Relaxed structures: RbCd4P2Bi

In RbCd4P2Bi, a fraction x of the Rb atoms was replaced by Cs. Every composition used one cell of 16 atoms with 2 of these sites, and the atoms and the lattice relaxed.

RbCd4P2Bi (C2/m), relaxed in PBEsol (VASP):
{"group": "C2/m", "cell": {"a": 7.697, "b": 4.447, "c": 13.045, "beta": 101.45}, "sites": [["Bi", "2d", 0, 0.5, 0.5], ["Cd", "4i", 0.093, 0.5, 0.7809], ["Cd", "4i", 0.2058, 0, 0.6157], ["P", "4i", 0.2286, 0.5, 0.1839], ["Rb", "2a", 0, 0, 0]]}

CsCd4P2Bi (C2/m), relaxed in PBEsol (VASP):
{"group": "C2/m", "cell": {"a": 7.715, "b": 4.455, "c": 13.38, "beta": 101.06}, "sites": [["Bi", "2d", 0, 0.5, 0.5], ["Cd", "4i", 0.0909, 0.5, 0.7719], ["Cd", "4i", 0.2043, 0, 0.612], ["Cs", "2a", 0, 0, 0], ["P", "4i", 0.2308, 0.5, 0.193]]}
